HfHgCu4 (F-43m)

This crystal was built from HfAuCu4 (F-43m) by replacing Au by Hg.

Method
Our DFT code relaxed the cell in r2SCAN, with our DFT code's soft PAW datasets, plane waves to 500 eV, Gaussian smearing of 0.1 eV. A copy was also relaxed with the hybrid HSE06 (our DFT code), PBEsol (our DFT code) and the machine-learned potential MACE-MPA-0.

Computing times, on virtual CPUs of a shared AMD EPYC server
Method | k-points | One run
r2SCAN (our DFT code) | 10×10×10 | 74 s on 1 CPU
PBEsol (our DFT code) | 10×10×10 | 36 s on 1 CPU
r2SCAN-L (VASP) | 10×10×10 | not given
r2SCAN+SOC (our DFT code) | 10×10×10 | 2.1 min on 1 CPU
HSE06 (our DFT code) | 10×10×10 | 92 s on 12 CPUs
MACE-MPA-0 | n/a | under 1 s on 1 CPU
One run is the wall time to compute the 6-atom cell from scratch, at fixed geometry with those k-points, plus any analysis of its bands, orbitals and charges, which differs between methods.

Structure
{"space_group": "F-43m (No. 216)", "abc_angstrom": [6.964, 6.964, 6.964], "angles": [90, 90, 90], "sites": [["Cu", "16e", 0.1252, 0.1252, 0.6252], ["Hf", "4a", 0, 0, 0], ["Hg", "4c", 0.25, 0.25, 0.25]]}

Properties
Formation energy (eV/atom): r2SCAN gives −0.140, HSE06 gives −0.144, PBEsol gives −0.177, MACE-MPA-0 gives −0.104
Volume per atom (Å³): r2SCAN gives 14.07, HSE06 gives 14.39, PBEsol gives 13.86, MACE-MPA-0 gives 14.44
Bulk modulus (GPa): HSE06 gives 137, PBEsol gives 160, MACE-MPA-0 gives 131
Shear modulus (GPa): HSE06 gives 73, PBEsol gives 77, MACE-MPA-0 gives 55
Debye temperature from elasticity (K): HSE06 gives 334, PBEsol gives 341, MACE-MPA-0 gives 292
Highest TO phonon at Γ (cm⁻¹): r2SCAN gives 323, HSE06 gives 311, PBEsol gives 330, MACE-MPA-0 gives 284

It has no band gap in r2SCAN. It has none in HSE06 either. Local-orbital WC in the program SIESTA disagrees on the formation energy, giving −0.324 eV/atom.

Stability
At 0 K, r2SCAN finds no imaginary vibration at the zone centre.